Crystal record: Nb2TiMoO8 (Cm)

Nb2TiMoO8 was derived from Nb2TiVO8 (Cm; itself made from NbO2 by substitution) by replacing V by Mo.

The DFT code relaxed the cell in PBEsol, with the DFT code's soft PAW datasets, plane waves to 420 eV, Gaussian smearing of 0.1 eV. That geometry also served for the hybrid HSE06+D3(BJ)-ATM.

Computing times, on virtual CPUs of a shared Intel Xeon (Granite Rapids) server
Method | k-points | One run
PBEsol | 9×9×5 | 1.8 min on 8 CPUs
r2SCAN | 9×9×5 | 67 s on 16 CPUs
HSE06+D3(BJ)-ATM | 5×5×3 | 9.6 min on 6 CPUs
One run is the wall time to compute the 12-atom cell from scratch, at fixed geometry with those k-points, plus any analysis of its bands, orbitals and charges, which differs between methods.

A machine-learned potential finds that this structure, once disturbed, distorts and gains at least 8 meV per atom. The density of states is a broadened average over interpolated bands, and can be 20% or more from the value at the Fermi level itself. Bulk Nb2TiMoO8 was computed with parallel spins. At its relaxed geometry under PBEsol, the lower of two antiparallel starts ends about 55 meV per magnetic atom lower, so the moment, gap and stability given are not the ground state's.

The crystal is monoclinic (Cm). Its primitive cell in POSCAR format:
Nb2TiMoO8
1.0
6.3677 -0.0719 -0.0293
5.1504 3.7452 -0.0293
-1.8123 -0.578 6.2447
O Ti Mo Nb
8 1 1 2
Direct
0.9402 0.9402 0.138
0.389 0.389 0.8096
0.8485 0.8485 0.4938
0.7225 0.7225 0.8332
0.2742 0.2742 0.172
0.1497 0.1497 0.5069
0.6186 0.6186 0.1975
0.0654 0.0654 0.8733
0.1005 0.1005 0.2003
0.7843 0.7843 0.1903
0.8942 0.8942 0.7901
0.2128 0.2128 0.795

At 0 K, the machine-learned potential PET-OMat-S finds it unstable, with imaginary vibration at the zone centre (down to 124i cm⁻¹).

Formation energy (eV/atom): PBEsol gives −2.488
Spin moment per atom (μB): PBEsol gives 0.10, HSE06+D3(BJ)-ATM gives 0.21
Volume per atom (Å³): PBEsol gives 12.58
Density of states within 0.4 eV of E_F (states/eV per atom): PBEsol gives 0.39

It has no band gap in PBEsol, and the states at the Fermi level are mainly Mo d and Nb d. The machine-learned potential PET-OMat-S disagrees on the volume per atom, giving 13.96 Å³. r2SCAN in a DFT program disagrees on the density of states within 0.4 eV of E_F, giving 0.24 states/eV per atom.